Relaxed structures: MnFe2Co2Ni7

In MnFe2Co2Ni7, every Co atom was replaced by Ru or Pt. Each began in the structure of MnFe2Co2Ni7, and the atoms and the lattice relaxed within its symmetry.

MnFe2Pt2Ni7 (Pmmm), held on the lattice of MnFe2Co2Ni7, spin-polarized, relaxed in PBE (VASP):
{"group": "Pmmm", "cell": {"a": 3.531, "b": 3.591, "c": 10.586}, "sites": [["Fe", "2q", 0, 0, 0.3442], ["Mn", "1a", 0, 0, 0], ["Ni", "1d", 0.5, 0, 0.5], ["Ni", "1f", 0.5, 0.5, 0], ["Ni", "1g", 0, 0.5, 0.5], ["Ni", "2r", 0, 0.5, 0.175], ["Ni", "2t", 0.5, 0.5, 0.3431], ["Pt", "2s", 0.5, 0, 0.1731]]}
